Zr4Ta4SiGe3 (Pm)

This crystal was derived from ZrMoSi (Pnma) by replacing 75% of the Si by Ge in an ordered pattern, then replacing Mo by Ta.

How was it computed?
We optimised the atoms and lattice with plane-wave r2SCAN, keeping the symmetry. For comparison we relaxed it with the hybrid HSE06 and PBEsol.

Computing times, on virtual CPUs of a shared AMD EPYC server
Method | k-points | One run
r2SCAN | 5×9×4 | 3 min on 1 CPU
PBEsol | 5×9×4 | 2.2 min on 1 CPU
r2SCAN+SOC | 5×9×4 | 2.1 min on 4 CPUs
HSE06 | 5×9×4 | 1.8 min on 8 CPUs
HISS | 5×9×4 | 2.1 min on 8 CPUs
One run is the wall time to compute the 12-atom cell from scratch, at fixed geometry with those k-points, plus any analysis of its bands, orbitals and charges, which differs between methods.

HSE06 tends to make a metal's bands too wide and its moments too large, so a GGA is often nearer to measurement. The density of states is a broadened average over interpolated bands, and can be 20% or more from the value at the Fermi level itself.

Where are the atoms?
The crystal is monoclinic, Pm (No. 6), with a = 7.031 Å, b = 3.663 Å, c = 8.546 Å, β = 90.2°. Its sites are Ge 1b (0.751, 1/2, 0.642), 1a (0.249, 0, 0.359), 1a (0.748, 0, 0.141); Si 1b (0.253, 1/2, 0.859); Zr 1b (0.547, 1/2, 0.334), 1a (0.452, 0, 0.669), 1a (0.959, 0, 0.834), 1b (0.047, 1/2, 0.164); Ta 1b (0.628, 1/2, 0.941), 1a (0.366, 0, 0.056), 1a (0.870, 0, 0.442), 1b (0.131, 1/2, 0.561).

What does the calculation predict?
Property | r2SCAN | HSE06 | PBEsol
Formation energy (eV/atom) | −0.727 | −0.781 | −0.719
Volume per atom (Å³) | 18.34 | 18.25 | 17.93
Bulk modulus (GPa) | 166 | n/a | 168
Density of states within 0.4 eV of E_F (states/eV per atom) | 0.50 | 0.41 | 0.55
Shear modulus (GPa) | 96 | n/a | 94
Debye temperature from elasticity (K) | 387 | n/a | 381

It has no band gap in r2SCAN, and the states at the Fermi level are mainly Ta d and Zr d. It has none in HSE06 or HISS either.

What is known of its stability?
At 0 K, PBEsol finds no imaginary vibration at the zone centre.